Relaxed structures: Li2TaNbO6

One point defect at a time was put into Li2TaNbO6: Li vacancy (site 1 of 2); Nb vacancy; H interstitial. The perfect cell has 40 atoms. Its lattice was held, and the atoms relaxed.

A neutral Li vacancy (site 1 of 2) in Li2TaNbO6 (R3), 40-atom cell, spin-polarized, relaxed in PBE:
{"group": "R3", "cell": {"a": 10.5, "c": 14.471}, "sites": [["Li", "3a", 0, 0, 0.3602], ["Li", "9b", 0.0079, 0.5024, 0.6448], ["Li", "9b", 0.022, 0.5076, 0.3568], ["Nb", "3a", 0, 0, 0.8477], ["Nb", "9b", 0.0013, 0.5004, 0.8542], ["O", "9b", 0.0067, 0.6903, 0.5778], ["O", "9b", 0.0094, 0.204, 0.5784], ["O", "9b", 0.0139, 0.1566, 0.242], ["O", "9b", 0.0237, 0.3507, 0.0869], ["O", "9b", 0.0267, 0.8505, 0.0879], ["O", "9b", 0.1551, 0.6752, 0.0915], ["O", "9b", 0.1629, 0.1504, 0.7583], ["O", "9b", 0.1715, 0.0202, 0.9078], ["Ta", "3a", 0, 0, 0.1447], ["Ta", "9b", 0.0017, 0.5002, 0.1476]]}

A neutral H interstitial in Li2TaNbO6 (R3), 40-atom cell, spin-polarized, relaxed in PBE:
41
Lattice="0 -6.0622 -4.8238 -5.25 3.0311 -4.8238 5.25 3.0311 -4.8238" pbc="T T T"
Ta -0.11 0.001 -12.292
O 0.608 -1.428 -10.89
O -1.659 0.186 -10.934
O 0.865 1.33 -10.857
Li -2.914 -1.107 -9.981
Li 2.609 -1.591 -9.924
Li -0.07 3.046 -9.894
H -1.209 -2.185 -9.273
Li 0.102 0.087 -9.183
O -1.025 -1.697 -8.437
O -3.614 -2.807 -8.275
O 1.674 -2.831 -8.284
O 4.18 -1.611 -8.315
O -3.321 -0.059 -8.323
O 1.925 -0.029 -8.263
O -0.904 1.736 -8.311
O 1.594 2.934 -8.28
O -0.724 4.494 -8.321
Ta -2.603 1.525 -7.464
Ta 2.675 1.606 -7.402
Ta 0.057 -3.184 -7.329
Nb -2.735 -1.529 -6.894
Nb 2.556 -1.408 -6.927
Nb 0.012 3.022 -6.887
O -1.626 -2.86 -6.132
O 0.873 -1.68 -6.078
O -1.938 0.03 -6.135
O 3.312 0.119 -6.063
O -4.227 1.595 -6.081
O 0.982 1.642 -6.068
O 0.652 -4.472 -6.035
O -1.697 2.81 -6.039
O 3.432 2.896 -6.027
Li -0.091 -0.02 -5.132
Li -2.719 1.546 -4.351
Li 2.59 1.531 -4.355
Li -0.112 -3.021 -4.298
O -0.924 -1.316 -3.592
O -0.706 1.439 -3.475
O 1.653 -0.112 -3.445
Nb -0.047 -0.143 -2.121
